Relaxed structures: SiC

One point defect at a time was put into SiC: C vacancy; Si vacancy; H interstitial. The perfect cell has 54 atoms. Its lattice was held, and the atoms relaxed.

A neutral Si vacancy in SiC (F-43m), 54-atom cell, relaxed in PBEsol (GPAW):
{"group": "F-43m", "cell": {"a": 13.093}, "sites": [["C", "4a", 0, 0, 0], ["C", "16e", 0.159, 0.159, 0.659], ["C", "16e", 0.1667, 0.1667, 0.3333], ["C", "24f", 0, 0, 0.3334], ["C", "48h", 0.0003, 0.1665, 0.1665], ["Si", "16e", 0.0833, 0.0833, 0.0833], ["Si", "16e", 0.0834, 0.0834, 0.4166], ["Si", "24g", 0.0832, 0.25, 0.25], ["Si", "48h", 0.084, 0.084, 0.7514]]}

A neutral H interstitial in SiC (F-43m), 54-atom cell, relaxed in PBEsol (GPAW):
55
Lattice="0 6.5467 6.5467 6.5467 0 6.5467 6.5467 6.5467 0" pbc="T T T"
C 4.359 2.189 2.186
C 4.392 6.544 2.196
C 6.562 8.707 2.198
Si 3.277 3.249 3.298
Si 5.477 5.445 3.281
Si 7.652 7.612 3.286
C 4.359 4.361 4.358
C 6.563 6.528 4.38
C 2.219 6.554 4.395
C 4.393 8.718 4.376
C 8.729 8.725 4.369
C 6.562 10.896 4.386
Si 5.457 3.26 5.454
Si 3.294 5.444 5.481
Si 7.66 5.439 5.458
Si 5.478 7.624 5.469
Si 9.834 7.633 5.46
Si 7.652 9.808 5.482
C 2.219 8.698 6.539
C 4.392 10.897 6.549
C 6.565 4.341 6.557
C 0.017 6.538 6.556
C 4.392 6.531 6.562
C 8.747 6.537 6.556
C 6.563 8.714 6.565
C 10.923 8.721 6.554
C 8.745 10.901 6.561
Si 7.62 3.152 7.584
Si 9.899 5.482 7.611
Si 3.294 7.612 7.649
Si 12.016 7.628 7.639
Si 5.477 9.812 7.649
Si 7.653 11.991 7.65
Si 5.464 5.438 7.655
Si 7.66 7.635 7.655
Si 9.836 9.81 7.651
H 7.862 4.919 8.174
C 8.726 4.398 8.695
C 8.749 8.72 8.743
C 6.563 10.9 8.74
C 10.929 10.897 8.743
C 8.745 13.079 8.739
C 6.565 6.537 8.752
Si 5.457 7.64 9.834
Si 9.846 7.639 9.829
Si 7.655 9.811 9.829
Si 12.019 9.811 9.829
Si 9.836 11.989 9.83
Si 7.62 5.51 9.942
C 6.559 8.722 10.918
C 8.749 10.897 10.92
C 10.923 13.086 10.919
Si 7.645 7.63 12.01
Si 9.846 9.811 12.001
Si 12.016 12.001 12.012
